Relaxed structures: WTiO4

In WTiO4, one O atom in 16 (next to 2 W) was replaced by N or F. All runs used one cell of 24 atoms, in which the atoms and the lattice relaxed.

WTiO4 (Pmc21), relaxed in r2SCAN:
{"group": "Pmc2_1", "cell": {"a": 3.895, "b": 9.128, "c": 5.461}, "sites": [["O", "2a", 0, 0.0589, 0.6601], ["O", "2a", 0, 0.3305, 0.0429], ["O", "2b", 0.5, 0.1491, 0.0395], ["O", "2b", 0.5, 0.4885, 0.7621], ["Ti", "2a", 0, 0.1109, 0.9719], ["W", "2b", 0.5, 0.3619, 0.0235]]}

WTiO4 (Pmc21), relaxed in HSE06:
{"group": "Pmc2_1", "cell": {"a": 3.895, "b": 8.966, "c": 5.551}, "sites": [["O", "2a", 0, 0.0546, 0.6742], ["O", "2a", 0, 0.3304, 0.0494], ["O", "2b", 0.5, 0.1471, 0.0388], ["O", "2b", 0.5, 0.483, 0.7496], ["Ti", "2a", 0, 0.1125, 0.9758], ["W", "2b", 0.5, 0.363, 0.0122]]}

N substituting for O (next to 2 W) in WTiO4 (Pmc21), 1 in 16, relaxed in r2SCAN:
24
Lattice="-3.8813 0.1106 -5.6123 3.8813 0.1106 -5.6123 0 -9.0636 0.1651" pbc="T T T"
Ti -0.024 -7.77 -10.909
O -0.021 -8.383 -9.222
O -0.007 -2.834 -8.511
W 1.941 -3.231 -8.333
Ti -0.001 -0.791 -8.304
O -1.941 -4.318 -7.048
O 1.941 -4.236 -6.869
O -0.113 -0.292 -6.641
O 1.941 -7.77 -5.847
O 0 -5.909 -5.743
W 1.941 -5.856 -5.658
W -1.941 -5.541 -5.629
O -1.941 -7.481 -5.512
Ti 0.024 -7.881 -5.296
O 1.941 -4.541 -4.243
N -1.941 -4.559 -4.12
O 0.021 -8.494 -3.61
O 1.941 -1.384 -3.042
W 1.941 -3.324 -2.926
O 0.007 -2.945 -2.899
O -1.941 -1.356 -2.887
Ti 0.001 -0.902 -2.692
O 0.113 -0.403 -1.029
O 0 -6.019 -0.131

N substituting for O (next to 2 W) in WTiO4 (Pmc21), 1 in 16, relaxed in PBEsol:
24
Lattice="-3.9046 0.0733 -5.7003 3.9046 0.0733 -5.7003 0 -8.9341 0.11" pbc="T T T"
Ti 0.002 -7.761 -11.18
O -0.013 -8.385 -9.526
O 0.001 -2.919 -8.607
Ti 0.007 -0.882 -8.466
O -1.952 -4.277 -7.112
O 1.952 -4.303 -7.045
O -0.026 -0.303 -6.809
O 1.952 -7.563 -5.86
O -0.002 -5.829 -5.799
O -1.952 -7.48 -5.713
W 1.952 -5.645 -5.71
W -1.952 -5.523 -5.718
Ti -0.002 -7.835 -5.48
N -1.952 -4.502 -4.223
O 1.952 -4.516 -4.237
O 0.013 -8.459 -3.825
O -1.952 -1.348 -3.075
O 1.952 -1.319 -3.1
W 1.952 -3.23 -2.891
O -0.001 -2.992 -2.906
W -1.952 -3.292 -2.831
Ti -0.007 -0.956 -2.766
O 0.026 -0.376 -1.109
O 0.002 -5.902 -0.098

N substituting for O (next to 2 W) in WTiO4 (Pmc21), 1 in 16, relaxed in HSE06:
24
Lattice="-3.8664 0.1171 -5.6873 3.8664 0.1171 -5.6873 0 -9.0685 0.1777" pbc="T T T"
Ti -0.043 -7.735 -11.061
O -0.01 -8.47 -9.425
O -0.017 -2.807 -8.553
W 1.933 -3.265 -8.389
Ti -0.005 -0.778 -8.435
O -1.933 -4.321 -7.114
O 1.933 -4.229 -6.927
O -0.16 -0.18 -6.834
O 1.933 -7.819 -5.954
O 0.007 -5.896 -5.77
W 1.933 -5.924 -5.714
W -1.933 -5.494 -5.672
O -1.933 -7.414 -5.532
Ti 0.043 -7.852 -5.374
O 1.933 -4.482 -4.308
N -1.933 -4.54 -4.149
O 0.01 -8.587 -3.737
O 1.933 -1.437 -3.075
W 1.933 -3.372 -2.957
O 0.017 -2.924 -2.866
O -1.933 -1.398 -2.851
Ti 0.005 -0.895 -2.748
O 0.16 -0.297 -1.147
O -0.007 -6.013 -0.083

F substituting for O (next to 2 W) in WTiO4 (Pmc21), 1 in 16, relaxed in r2SCAN:
24
Lattice="-3.8479 -0.0543 -5.1454 3.8479 -0.0543 -5.1454 0 -9.3169 -0.0668" pbc="T T T"
Ti 0.027 -8.34 -10.237
O -0.002 -8.795 -8.532
O -0.003 -3.148 -8.044
Ti 0.016 -1.11 -7.568
O 1.924 -4.564 -6.521
O -1.924 -4.356 -6.226
O -1.924 -8.101 -5.902
O 0.09 -0.673 -5.884
O 1.924 -7.88 -5.477
W -1.924 -6.295 -5.41
O -0.003 -6.242 -5.423
W 1.924 -5.948 -5.317
Ti -0.027 -8.286 -5.091
O 1.924 -4.881 -3.801
F -1.924 -5.155 -3.734
O 0.002 -8.741 -3.386
O -1.924 -1.374 -3.005
O 0.003 -3.094 -2.899
W -1.924 -3.272 -2.798
O 1.924 -1.458 -2.703
W 1.924 -3.424 -2.605
Ti -0.016 -1.056 -2.423
O -0.09 -0.618 -0.738
O 0.003 -6.187 -0.277

F substituting for O (next to 2 W) in WTiO4 (Pmc21), 1 in 16, relaxed in PBEsol:
24
Lattice="-3.8806 -0.1192 -5.4347 3.8806 -0.1192 -5.4347 0 -9.1175 -0.1901" pbc="T T T"
Ti -0.016 -8.325 -10.961
O -0.052 -8.811 -9.296
O -0.011 -3.245 -8.412
Ti 0.021 -1.239 -8.006
O 1.94 -4.563 -6.925
O -1.94 -4.598 -6.847
O 0.05 -0.671 -6.351
O -1.94 -7.967 -6.023
O 1.94 -7.814 -5.949
W -1.94 -6.109 -5.675
W 1.94 -5.893 -5.657
O 0.001 -6.127 -5.644
Ti 0.016 -8.206 -5.527
O 1.94 -4.767 -4.159
F -1.94 -4.882 -4.081
O 0.052 -8.692 -3.862
O -1.94 -1.28 -3.115
O 0.011 -3.126 -2.977
W 1.94 -3.402 -2.881
W -1.94 -3.164 -2.871
O 1.94 -1.473 -2.928
Ti -0.021 -1.119 -2.572
O -0.05 -0.552 -0.916
O -0.001 -6.007 -0.209

F substituting for O (next to 2 W) in WTiO4 (Pmc21), 1 in 16, relaxed in HSE06:
24
Lattice="-3.8349 -0.0231 -5.3218 3.8349 -0.0231 -5.3218 0 -9.3493 -0.0122" pbc="T T T"
Ti 0.047 -8.258 -10.559
O 0.012 -8.871 -8.887
O 0.025 -3.09 -8.24
W -1.917 -3.48 -7.894
Ti 0.005 -1.028 -7.865
O 1.917 -4.69 -6.756
O -1.917 -4.317 -6.374
O 0.084 -0.51 -6.233
O -1.917 -8.062 -6.105
O -0.008 -6.235 -5.568
O 1.917 -7.815 -5.529
W -1.917 -6.31 -5.504
W 1.917 -5.888 -5.4
Ti -0.047 -8.235 -5.237
O 1.917 -4.826 -3.914
F -1.917 -5.215 -3.803
O -0.012 -8.848 -3.566
O -0.025 -3.067 -2.918
O -1.917 -1.439 -2.947
W -1.917 -3.347 -2.814
O 1.917 -1.49 -2.735
Ti -0.005 -1.005 -2.543
O -0.084 -0.487 -0.911
O 0.008 -6.211 -0.246
